Relaxed structures: Ca2NbNi3As4

One point defect at a time was put into Ca2NbNi3As4: Ni vacancy (4-fold site); As vacancy (site 3 of 3). The perfect cell has 30 atoms. Its lattice was held, and the atoms relaxed.

Ca2NbNi3As4 (P-4m2), relaxed in r2SCAN:
{"group": "P-4m2", "cell": {"a": 4.129, "c": 10.111}, "sites": [["As", "1c", 0.5, 0.5, 0.5], ["As", "1d", 0, 0, 0.5], ["As", "2g", 0, 0.5, 0.1489], ["Ca", "2g", 0, 0.5, 0.7291], ["Nb", "1a", 0, 0, 0], ["Ni", "1b", 0.5, 0.5, 0], ["Ni", "2g", 0, 0.5, 0.3845]]}

Ca2NbNi3As4 (P-4m2), relaxed in PBEsol:
{"group": "P-4m2", "cell": {"a": 4.088, "c": 10.096}, "sites": [["As", "1c", 0.5, 0.5, 0.5], ["As", "1d", 0, 0, 0.5], ["As", "2g", 0, 0.5, 0.1491], ["Ca", "2g", 0, 0.5, 0.7308], ["Nb", "1a", 0, 0, 0], ["Ni", "1b", 0.5, 0.5, 0], ["Ni", "2g", 0, 0.5, 0.3822]]}

A neutral Ni vacancy (4-fold site) in Ca2NbNi3As4 (P-4m2), 30-atom cell, relaxed in r2SCAN:
{"group": "C222", "cell": {"a": 5.839, "b": 17.518, "c": 10.111}, "sites": [["As", "2c", 0, 0.5, 0.5], ["As", "2d", 0, 0, 0.5], ["As", "4h", 0, 0.1674, 0.5], ["As", "4h", 0, 0.3331, 0.5], ["As", "4k", 0.25, 0.25, 0.1473], ["As", "8l", 0.2379, 0.0871, 0.8498], ["Ca", "4k", 0.25, 0.25, 0.7282], ["Ca", "8l", 0.2479, 0.4166, 0.2718], ["Nb", "2a", 0, 0, 0], ["Nb", "4g", 0, 0.3336, 0], ["Ni", "4g", 0, 0.1663, 0], ["Ni", "4k", 0.25, 0.25, 0.3832], ["Ni", "8l", 0.2488, 0.0837, 0.6145]]}

A neutral Ni vacancy (4-fold site) in Ca2NbNi3As4 (P-4m2), 30-atom cell, relaxed in PBEsol:
{"group": "C222", "cell": {"a": 5.781, "b": 17.343, "c": 10.096}, "sites": [["As", "2c", 0, 0.5, 0.5], ["As", "2d", 0, 0, 0.5], ["As", "4h", 0, 0.1674, 0.5], ["As", "4h", 0, 0.333, 0.5], ["As", "4k", 0.25, 0.25, 0.1474], ["As", "8l", 0.2377, 0.087, 0.8495], ["Ca", "4k", 0.25, 0.25, 0.73], ["Ca", "8l", 0.248, 0.4166, 0.2703], ["Nb", "2a", 0, 0, 0], ["Nb", "4g", 0, 0.3341, 0], ["Ni", "4g", 0, 0.1669, 0], ["Ni", "4k", 0.25, 0.25, 0.3808], ["Ni", "8l", 0.2489, 0.0837, 0.6168]]}

A neutral As vacancy (site 3 of 3) in Ca2NbNi3As4 (P-4m2), 30-atom cell, relaxed in r2SCAN:
29
Lattice="4.1291 4.1291 0 -8.2582 4.1291 0 0 0 10.1106" pbc="T T T"
Ni -2.005 2.038 0.027
Ni 2.005 2.091 0.027
Ni -2.065 6.194 0.008
As -6.175 4.127 1.487
As -2.083 4.132 1.487
As 2.065 4.129 1.466
Ca 0 2.065 2.74
Ca -4.133 6.231 2.69
Ca 0.004 6.156 2.69
Ni -6.188 4.133 3.885
Ni -2.07 4.125 3.885
Ni 2.065 4.129 3.881
As -2.08 2.06 5.087
As -8.251 4.129 5.058
As -4.129 4.129 5.063
As -0.007 4.13 5.058
As -6.178 6.198 5.087
As -2.065 6.194 5.074
Ni 0 2.065 6.183
Ni -4.114 6.204 6.257
Ni -0.015 6.183 6.257
Ca -2.089 4.089 7.392
Ca 2.065 4.129 7.393
Ca -6.169 4.169 7.392
As 0.003 6.076 8.704
As -4.132 6.311 8.704
Nb 0.022 0.396 10.001
Nb -0.022 3.733 10.001
Nb -4.129 4.129 10.071

A neutral As vacancy (site 3 of 3) in Ca2NbNi3As4 (P-4m2), 30-atom cell, relaxed in PBEsol:
29
Lattice="4.0878 4.0878 0 -8.1757 4.0878 0 0 0 10.0955" pbc="T T T"
Ni -2.044 2.008 0.043
Ni 2.044 2.08 0.043
Ni -2.044 6.132 0.001
As -6.124 4.09 1.48
As -2.052 4.086 1.48
As 2.044 4.088 1.455
Ca 0 2.044 2.721
Ca 0.004 6.098 2.664
Ca -4.092 6.166 2.664
Ni 2.044 4.088 3.845
Ni -6.129 4.096 3.852
Ni -2.047 4.08 3.852
As 0.005 0.006 5.054
As -2.054 2.037 5.083
As -4.088 4.088 5.052
As -0.005 4.082 5.054
As -6.122 6.138 5.083
As -2.044 6.132 5.059
Ni 0 2.044 6.247
Ni -4.071 6.145 6.274
Ni -0.017 6.118 6.274
Ca -2.079 4.048 7.395
Ca -6.097 4.127 7.395
Ca 2.044 4.088 7.398
As -0.007 6.01 8.683
As -4.081 6.254 8.683
Nb 0.023 0.381 9.98
Nb -0.023 3.707 9.98
Nb -4.088 4.088 10.049
